Relaxed structures: Ba2LaRuO6

In Ba2LaRuO6, one La atom in 4 was replaced by Ti or Y. All runs used one cell of 40 atoms, in which the atoms and the lattice relaxed.

Ti substituting for La in Ba2LaRuO6 (R-3), 1 in 4, spin-polarized, not the ground state, relaxed in r2SCAN:
{"group": "R3", "cell": {"a": 12.004, "c": 14.616}, "sites": [["Ba", "3a", 0, 0, 0.2567], ["Ba", "3a", 0, 0, 0.754], ["Ba", "9b", 0.008, 0.504, 0.75], ["Ba", "9b", 0.1723, 0.3449, 0.5858], ["La", "9b", 0.167, 0.8329, 0.3336], ["O", "9b", 0.0092, 0.2726, 0.7654], ["O", "9b", 0.024, 0.7783, 0.7504], ["O", "9b", 0.0456, 0.8959, 0.4226], ["O", "9b", 0.0705, 0.6753, 0.9019], ["O", "9b", 0.0809, 0.1726, 0.9134], ["O", "9b", 0.1125, 0.4223, 0.9172], ["O", "9b", 0.1499, 0.0449, 0.5772], ["O", "9b", 0.156, 0.0828, 0.0781], ["Ru", "3a", 0, 0, 0.5008], ["Ru", "9b", 0.0064, 0.5029, 0.5038], ["Ti", "3a", 0, 0, 0.0175]]}

Ti substituting for La in Ba2LaRuO6 (R-3), 1 in 4, spin-polarized, not the ground state, relaxed in PBEsol:
{"group": "R3", "cell": {"a": 11.909, "c": 14.452}, "sites": [["Ba", "3a", 0, 0, 0.2573], ["Ba", "3a", 0, 0, 0.7526], ["Ba", "9b", 0.009, 0.5044, 0.749], ["Ba", "9b", 0.1732, 0.3466, 0.5851], ["La", "9b", 0.1672, 0.3343, 0.3329], ["O", "9b", 0.0078, 0.275, 0.7657], ["O", "9b", 0.0253, 0.7814, 0.748], ["O", "9b", 0.042, 0.8925, 0.4214], ["O", "9b", 0.067, 0.6736, 0.9002], ["O", "9b", 0.0803, 0.1721, 0.9136], ["O", "9b", 0.1159, 0.4248, 0.9181], ["O", "9b", 0.1495, 0.0406, 0.5773], ["O", "9b", 0.1576, 0.0839, 0.0787], ["Ru", "3a", 0, 0, 0.5003], ["Ru", "9b", 0.005, 0.5022, 0.5026], ["Ti", "3a", 0, 0, 0.016]]}

Y substituting for La in Ba2LaRuO6 (R-3), 1 in 4, spin-polarized, not the ground state, relaxed in r2SCAN:
{"group": "R-3", "cell": {"a": 12.074, "c": 14.644}, "sites": [["Ba", "6c", 0, 0, 0.2513], ["Ba", "18f", 0.0062, 0.5033, 0.7488], ["La", "9e", 0, 0.5, 0], ["O", "18f", 0.0101, 0.2742, 0.7636], ["O", "18f", 0.0223, 0.7799, 0.7512], ["O", "18f", 0.0474, 0.8976, 0.4229], ["O", "18f", 0.0798, 0.1777, 0.912], ["Ru", "3b", 0, 0, 0.5], ["Ru", "9d", 0, 0.5, 0.5], ["Y", "3a", 0, 0, 0]]}

Y substituting for La in Ba2LaRuO6 (R-3), 1 in 4, spin-polarized, not the ground state, relaxed in PBEsol:
{"group": "R-3", "cell": {"a": 11.996, "c": 14.488}, "sites": [["Ba", "6c", 0, 0, 0.2527], ["Ba", "18f", 0.0073, 0.5038, 0.7485], ["La", "9e", 0, 0.5, 0], ["O", "18f", 0.0091, 0.2769, 0.7642], ["O", "18f", 0.0231, 0.7834, 0.7498], ["O", "18f", 0.0435, 0.8941, 0.4223], ["O", "18f", 0.0784, 0.1778, 0.9124], ["Ru", "3b", 0, 0, 0.5], ["Ru", "9d", 0, 0.5, 0.5], ["Y", "3a", 0, 0, 0]]}
